Relaxed structures: Co3NiSiPb

A uniaxial stress strained Co3NiSiPb along [0001]. Positive strain is tensile. Indices refer to the conventional cell of the ordered crystal (P3m1). The atoms and the rest of the lattice relaxed, so that the only stress is the imposed one.

Co3NiSiPb (P3m1), -0.5% uniaxial strain along [0001], spin-polarized, relaxed in PBEsol (GPAW):
{"group": "P3m1", "cell": {"a": 3.936, "c": 5.704}, "sites": [["Co", "1a", 0, 0, 0.4214], ["Co", "1b", "1/3", "2/3", 0.9075], ["Co", "1c", "2/3", "1/3", 0.191], ["Ni", "1a", 0, 0, 0.0045], ["Pb", "1c", "2/3", "1/3", 0.6823], ["Si", "1b", "1/3", "2/3", 0.2933]]}

Co3NiSiPb (P3m1), -1% uniaxial strain along [0001], spin-polarized, relaxed in PBEsol (GPAW):
{"group": "P3m1", "cell": {"a": 3.941, "c": 5.676}, "sites": [["Co", "1a", 0, 0, 0.4223], ["Co", "1b", "1/3", "2/3", 0.9069], ["Co", "1c", "2/3", "1/3", 0.1909], ["Ni", "1a", 0, 0, 0.0033], ["Pb", "1c", "2/3", "1/3", 0.6826], ["Si", "1b", "1/3", "2/3", 0.294]]}

Co3NiSiPb (P3m1), -1.5% uniaxial strain along [0001], spin-polarized, relaxed in PBEsol (GPAW):
{"group": "P3m1", "cell": {"a": 3.946, "c": 5.647}, "sites": [["Co", "1a", 0, 0, 0.4231], ["Co", "1b", "1/3", "2/3", 0.9063], ["Co", "1c", "2/3", "1/3", 0.1908], ["Ni", "1a", 0, 0, 0.0021], ["Pb", "1c", "2/3", "1/3", 0.6829], ["Si", "1b", "1/3", "2/3", 0.2947]]}

Co3NiSiPb (P3m1), -1.5% uniaxial strain along [0001], other dimensions held, spin-polarized, relaxed in PBEsol (GPAW):
{"group": "P3m1", "cell": {"a": 3.931, "c": 5.647}, "sites": [["Co", "1a", 0, 0, 0.4229], ["Co", "1b", "1/3", "2/3", 0.9072], ["Co", "1c", "2/3", "1/3", 0.1903], ["Ni", "1a", 0, 0, 0.0017], ["Pb", "1c", "2/3", "1/3", 0.6827], ["Si", "1b", "1/3", "2/3", 0.2953]]}
